Computed properties of Ir2Si (Fm-3m)

The starting structure is a calculated one from the Alexandria database (agm002187629).

Method
The geometry is from r2SCAN (our DFT code, 500 eV cutoff) under symmetry constraints. Values from the hybrid HSE06 (our DFT code) follow a separate relaxation.

Computing times, on virtual CPUs of a shared AMD EPYC server
Method | k-points | One run
r2SCAN (our DFT code) | 11×11×11 | 17 s on 1 CPU
r2SCAN (VASP) | 11×11×11 | not given
SCAN+rVV10 (VASP) | 11×11×11 | not given
r2SCAN+rVV10 (our DFT code) | 11×11×11 | 8.7 s on 1 CPU
HSE06 (our DFT code) | 9×9×9 | 32 s on 2 CPUs
RPA@r2SCAN (VASP) | n/a | not given
One run is the wall time to compute the 3-atom cell from scratch, at fixed geometry with those k-points, plus any analysis of its bands, orbitals and charges, which differs between methods. The RPA's time for a cell covers about twenty starts of its program, on the primitive cell and several k-meshes, which count as one run.

The plasma energy is the unscreened one, from the bands' slopes on the Fermi surface, which was sampled on a fine grid of its own, and not on the k-mesh. It is not the plasmon's energy, which is shifted by transitions between bands. Among metals that have been measured, Drude fits to optical data mostly come within 10% of such values for simple and noble metals. They are up to about 40% lower for transition metals and their compounds, and lower still for strongly correlated ones. Spin-orbit coupling can matter with Ir: in tests on metals with 5d elements, it lowered the plasma energy by 5% typically and 17% at most. The product ρλ of resistivity and mean free path follows from the Fermi surface alone, which was sampled on a fine grid of its own, and not on the k-mesh. It assumes one mean free path λ for all electrons, and gives neither ρ nor λ by itself. The smaller it is, the less resistivity a thin film's or wire's surfaces add. As a guide to real films it is rough: among metals that have been measured, fits to resistivity against thickness match it for some, and are larger for most, at times tenfold. Spin-orbit coupling can matter with Ir: in tests on W and Pt, it raised ρλ by 10 to 25%. HSE06 tends to make a metal's bands too wide and its moments too large, so a GGA is often nearer to measurement.

Properties
Formation energy (eV/atom): r2SCAN gives −0.531, HSE06 gives −0.597
Volume per atom (Å³): r2SCAN gives 14.71, HSE06 gives 14.57
Drude plasma energy (mean over directions), in eV: r2SCAN gives 9.16
Resistivity times mean free path, ρλ (mean over directions), in 10⁻¹⁶ Ω m²: r2SCAN gives 5.19

It has no band gap in r2SCAN, and the states at the Fermi level are mainly Ir d. It has none in HSE06 either.

Stability
At 0 K, PBEsol in our DFT code finds no imaginary vibration in a supercell of 192 atoms. The RPA's numerical error is about 5 meV per atom in a crystal with a clear gap and 15 in one without, or at times three times that, so it doesn't resolve smaller differences. In RPA@r2SCAN (VASP), at the r2SCAN geometry, this crystal's formation energy from the elements is −0.388 eV/atom.

Structure
The crystal is cubic (Fm-3m). Its primitive cell in extended XYZ format, in Å:
3
Lattice="0 2.8049 2.8049 2.8049 0 2.8049 2.8049 2.8049 0" pbc="T T T"
Si 0 0 0
Ir 1.402 1.402 1.402
Ir 4.207 4.207 4.207